Relaxed structures: Si2H2Cl4

A uniaxial stress strained Si2H2Cl4 along [001]. Positive strain is tensile. Indices refer to the conventional cell of the ordered crystal (P21/c). The atoms and the rest of the lattice relaxed, so that the only stress is the imposed one.

Si2H2Cl4 (P21/c), +0.5% uniaxial strain along [001], relaxed in r2SCAN+rVV10:
{"group": "P2_1/c", "cell": {"a": 6.986, "b": 6.451, "c": 8.346, "beta": 105.68}, "sites": [["Cl", "4e", 0.2113, 0.6615, 0.4865], ["Cl", "4e", 0.3674, 0.1262, 0.6504], ["H", "4e", 0.1619, 0.0484, 0.3073], ["Si", "4e", 0.1537, 0.5262, 0.9723]]}

Si2H2Cl4 (P21/c), +0.5% uniaxial strain along [001], relaxed in rVV10:
{"group": "P2_1/c", "cell": {"a": 7.022, "b": 6.41, "c": 8.244, "beta": 105.72}, "sites": [["Cl", "4e", 0.213, 0.6571, 0.4857], ["Cl", "4e", 0.3686, 0.1303, 0.6528], ["H", "4e", 0.1617, 0.0498, 0.303], ["Si", "4e", 0.1535, 0.5253, 0.9709]]}

Si2H2Cl4 (P21/c), +1% uniaxial strain along [001], relaxed in r2SCAN+rVV10:
{"group": "P2_1/c", "cell": {"a": 6.982, "b": 6.435, "c": 8.388, "beta": 105.77}, "sites": [["Cl", "4e", 0.2114, 0.6607, 0.4864], ["Cl", "4e", 0.3678, 0.1261, 0.6503], ["H", "4e", 0.162, 0.0488, 0.3084], ["Si", "4e", 0.1538, 0.5263, 0.9726]]}

Si2H2Cl4 (P21/c), +1% uniaxial strain along [001], relaxed in rVV10:
{"group": "P2_1/c", "cell": {"a": 7.017, "b": 6.395, "c": 8.285, "beta": 105.8}, "sites": [["Cl", "4e", 0.2131, 0.6562, 0.4855], ["Cl", "4e", 0.369, 0.1301, 0.6528], ["H", "4e", 0.1619, 0.0503, 0.3042], ["Si", "4e", 0.1537, 0.5254, 0.9712]]}

Si2H2Cl4 (P21/c), +1.5% uniaxial strain along [001], relaxed in r2SCAN+rVV10:
{"group": "P2_1/c", "cell": {"a": 6.977, "b": 6.42, "c": 8.429, "beta": 105.85}, "sites": [["Cl", "4e", 0.2116, 0.66, 0.4862], ["Cl", "4e", 0.3682, 0.1259, 0.6502], ["H", "4e", 0.1621, 0.0494, 0.3096], ["Si", "4e", 0.154, 0.5263, 0.9728]]}

Si2H2Cl4 (P21/c), +1.5% uniaxial strain along [001], relaxed in rVV10:
{"group": "P2_1/c", "cell": {"a": 7.012, "b": 6.38, "c": 8.326, "beta": 105.89}, "sites": [["Cl", "4e", 0.2132, 0.6554, 0.4854], ["Cl", "4e", 0.3695, 0.1298, 0.6528], ["H", "4e", 0.1621, 0.0508, 0.3054], ["Si", "4e", 0.1538, 0.5255, 0.9715]]}

Si2H2Cl4 (P21/c), +1.5% uniaxial strain along [001], other dimensions held, relaxed in r2SCAN+rVV10:
{"group": "P2_1/c", "cell": {"a": 6.999, "b": 6.465, "c": 8.429, "beta": 105.82}, "sites": [["Cl", "4e", 0.2111, 0.6621, 0.487], ["Cl", "4e", 0.367, 0.1257, 0.6499], ["H", "4e", 0.1618, 0.0483, 0.3095], ["Si", "4e", 0.1536, 0.5263, 0.9729]]}

Si2H2Cl4 (P21/c), +1.5% uniaxial strain along [001], other dimensions held, relaxed in rVV10:
{"group": "P2_1/c", "cell": {"a": 7.036, "b": 6.427, "c": 8.326, "beta": 105.89}, "sites": [["Cl", "4e", 0.2128, 0.6578, 0.4862], ["Cl", "4e", 0.3681, 0.1298, 0.6523], ["H", "4e", 0.1615, 0.0496, 0.3052], ["Si", "4e", 0.1534, 0.5254, 0.9715]]}
